Relaxed structures: ScPtNiGa

Films of ScPtNiGa with (10-10) faces were cut to different thicknesses. Each has the bulk's composition, and bare surfaces. The in-plane lattice was held at the bulk's, and all atoms relaxed.

The (10-10) surface of ScPtNiGa (P63mc), 3.6 Å film, relaxed in r2SCAN:
8
Lattice="4.1764 0 0 0 8.3132 0 0 0 15.4036" pbc="T T F"
Pt 0 7.019 6.649
Ni 0 1.198 6.661
Sc 0 4.221 6.657
Ga 2.088 2.109 7.532
Ga 2.088 6.265 7.872
Sc 0 0.065 8.747
Ni 0 5.354 8.743
Pt 0 2.862 8.755

The (10-10) surface of ScPtNiGa (P63mc), 3.6 Å film, relaxed in PBEsol:
8
Lattice="4.163 0 0 0 8.226 0 0 0 15.4036" pbc="T T F"
Pt 0 6.961 6.632
Ni 0 1.211 6.669
Sc 0 4.162 6.658
Ga 2.082 2.059 7.577
Ga 2.082 6.172 7.826
Sc 0 0.049 8.746
Ni 0 5.324 8.735
Pt 0 2.848 8.772

The (10-10) surface of ScPtNiGa (P63mc), 7.2 Å film, relaxed in r2SCAN:
16
Lattice="4.1764 0 0 0 8.3132 0 0 0 19.0089" pbc="T T F"
Pt 0 7.098 6.604
Ni 0 1.278 6.665
Sc 0 4.229 6.768
Ga 2.088 1.968 7.551
Ga 2.088 6.244 7.623
Pt 0 2.76 8.905
Ni 0 5.537 8.919
Sc 0 8.291 8.961
Sc 2.088 4.135 10.048
Ni 2.088 1.38 10.09
Pt 2.088 6.917 10.104
Ga 0 2.088 11.386
Ga 0 6.125 11.458
Sc 2.088 0.072 12.241
Ni 2.088 5.434 12.344
Pt 2.088 2.942 12.405

The (10-10) surface of ScPtNiGa (P63mc), 7.2 Å film, relaxed in PBEsol:
16
Lattice="4.163 0 0 0 8.226 0 0 0 19.0089" pbc="T T F"
Pt 0 7.019 6.612
Ni 0 1.27 6.675
Sc 0 4.179 6.765
Ga 2.082 1.932 7.572
Ga 2.082 6.177 7.633
Pt 0 2.746 8.907
Ni 0 5.482 8.92
Sc 0 8.209 8.958
Ni 2.082 1.369 10.089
Sc 2.082 4.096 10.05
Pt 2.082 6.859 10.102
Ga 0 2.064 11.376
Ga 0 6.045 11.437
Sc 2.082 0.066 12.244
Ni 2.082 5.383 12.334
Pt 2.082 2.906 12.397

The (10-10) surface of ScPtNiGa (P63mc), 10.8 Å film, relaxed in r2SCAN:
24
Lattice="4.1764 0 0 0 8.3132 0 0 0 22.6143" pbc="T T F"
Pt 0 7.095 6.604
Ni 0 1.273 6.664
Sc 0 4.24 6.748
Ga 2.088 1.941 7.596
Ga 2.088 6.252 7.64
Pt 0 2.813 8.881
Ni 0 5.53 8.888
Sc 0 8.311 8.94
Ni 2.088 1.395 10.094
Sc 2.088 4.151 10.071
Pt 2.088 6.952 10.107
Ga 0 1.998 11.299
Ga 0 6.154 11.315
Pt 2.088 2.796 12.507
Ni 2.088 5.552 12.52
Sc 2.088 8.307 12.544
Ni 0 1.374 13.726
Sc 0 4.155 13.675
Pt 0 6.969 13.733
Ga 2.088 2.096 14.975
Ga 2.088 6.098 15.019
Sc 0 0.084 15.866
Ni 0 5.43 15.95
Pt 0 2.938 16.011

The (10-10) surface of ScPtNiGa (P63mc), 10.8 Å film, relaxed in PBEsol:
24
Lattice="4.163 0 0 0 8.226 0 0 0 22.6143" pbc="T T F"
Pt 0 7.016 6.616
Ni 0 1.268 6.678
Sc 0 4.184 6.753
Ga 2.082 1.909 7.615
Ga 2.082 6.185 7.655
Sc 0 -0.001 8.939
Pt 0 2.792 8.896
Ni 0 5.475 8.895
Ni 2.082 1.383 10.099
Sc 2.082 4.112 10.074
Pt 2.082 6.893 10.113
Ga 0 1.965 11.304
Ga 0 6.078 11.31
Sc 2.082 -0.001 12.54
Pt 2.082 2.78 12.502
Ni 2.082 5.496 12.516
Ni 0 1.362 13.719
Sc 0 4.112 13.675
Pt 0 6.905 13.719
Ga 2.082 2.072 14.959
Ga 2.082 6.022 15
Sc 0 0.071 15.862
Ni 0 5.381 15.937
Pt 0 2.903 15.998
